Relaxed structures: InGaAs2

In InGaAs2, every As atom was replaced by N, P or Sb. Each began in the structure of InGaAs2, and the atoms and the lattice relaxed within its symmetry.

InGaSb2 (R3m), relaxed in PBEsol (VASP):
{"group": "R3m", "cell": {"a": 4.468, "c": 21.938}, "sites": [["Ga", "3a", 0, 0, 0.5003], ["In", "3a", 0, 0, 0.9993], ["Sb", "3a", 0, 0, 0.3796], ["Sb", "3a", 0, 0, 0.8708]]}

InGaP2 (R3m), held on the lattice of InGaAs2, relaxed in PBEsol (VASP):
{"group": "R3m", "cell": {"a": 4.157, "c": 20.427}, "sites": [["Ga", "3a", 0, 0, 0.4992], ["In", "3a", 0, 0, 0.0001], ["P", "3a", 0, 0, 0.3801], ["P", "3a", 0, 0, 0.8706]]}
